Relaxed structures: V2O5

Films of V2O5 with (100) faces were cut to different thicknesses. Each has the bulk's composition, and bare surfaces. The in-plane lattice was held at the bulk's, and all atoms relaxed.

The (100) surface of V2O5 (Pmmn), 3.5 Å film, relaxed in r2SCAN+D3(BJ)-ATM:
14
Lattice="4.2889 0 0 0 11.5376 0 0 0 14.7686" pbc="T T F"
O 0.013 2.971 6.166
O 0.013 8.566 6.166
O 0.128 0 7.213
O 2.244 1.538 7.27
V 3.817 1.668 7.295
V 3.817 9.87 7.295
O 2.244 9.999 7.27
V 0.472 4.101 7.473
O 2.044 4.231 7.499
O 2.044 7.307 7.499
V 0.472 7.437 7.473
O 4.161 5.769 7.556
O 4.276 2.797 8.602
O 4.276 8.74 8.602

The (100) surface of V2O5 (Pmmn), 5.3 Å film, relaxed in r2SCAN+D3(BJ)-ATM:
21
Lattice="4.2889 0 0 0 11.5376 0 0 0 16.5371" pbc="T T F"
O 2.558 1.718 5.57
O 2.558 9.82 5.57
O 0.144 0 6.598
V 3.62 1.588 6.718
V 3.62 9.95 6.718
O 0.296 3.083 6.847
O 0.296 8.455 6.847
O 2.744 1.446 8.269
V 0.715 4.065 8.269
O 2.295 4.159 8.269
O 0.195 5.769 8.269
O 2.295 7.379 8.269
V 0.715 7.472 8.269
O 2.744 10.091 8.269
O 0.296 3.083 9.69
O 0.296 8.455 9.69
V 3.62 1.588 9.819
V 3.62 9.95 9.819
O 0.144 0 9.94
O 2.558 1.718 10.967
O 2.558 9.82 10.967

The (100) surface of V2O5 (Pmmn), 7.1 Å film, relaxed in r2SCAN+D3(BJ)-ATM:
28
Lattice="4.2889 0 0 0 11.5376 0 0 0 18.3056" pbc="T T F"
O 0.126 0 6.195
O 0.088 3.229 6.424
O 0.088 8.309 6.424
O 2.312 1.51 6.799
O 2.312 10.028 6.799
V 3.892 1.566 6.878
V 3.892 9.972 6.878
O 0.102 5.769 7.647
V 0.497 4.072 7.948
V 0.497 7.466 7.948
O 2.072 4.06 8.037
O 2.072 7.478 8.037
O 0.035 1.796 8.556
O 0.035 9.742 8.556
O 4.254 3.973 9.749
O 4.254 7.564 9.749
O 2.217 1.709 10.269
O 2.217 9.828 10.269
V 3.792 1.697 10.358
V 3.792 9.84 10.358
O 4.187 0 10.659
V 0.397 4.203 11.427
V 0.397 7.335 11.427
O 1.977 4.259 11.506
O 1.977 7.279 11.506
O 4.201 2.54 11.882
O 4.201 8.997 11.882
O 4.163 5.769 12.111
